Relaxed structures: TlGaTi2S6

The amount of As in TlGaTi2S6 was varied, by putting it in place of one S atom (4-fold site) in cells of 20 and 10 atoms. In each cell the atoms and the lattice relaxed.

As substituting for S (4-fold site) in TlGaTi2S6 (Pmm2), 8.33% As, relaxed in PBEsol (VASP):
{"group": "Amm2", "cell": {"a": 9.62, "b": 9.46, "c": 9.381}, "sites": [["As", "2b", 0.5, 0, 0.8358], ["Ga", "4e", 0.5, 0.2414, 0.3825], ["S", "2a", 0, 0, 0.5509], ["S", "2a", 0, 0, 0.9821], ["S", "2b", 0.5, 0, 0.4385], ["S", "4c", 0.2128, 0, 0.2687], ["S", "4c", 0.2611, 0, 0.7693], ["S", "8f", 0.2999, 0.2446, 0.0246], ["Ti", "4c", 0.2315, 0, 0.0259], ["Ti", "4c", 0.2418, 0, 0.518], ["Tl", "4d", 0, 0.2412, 0.2729]]}
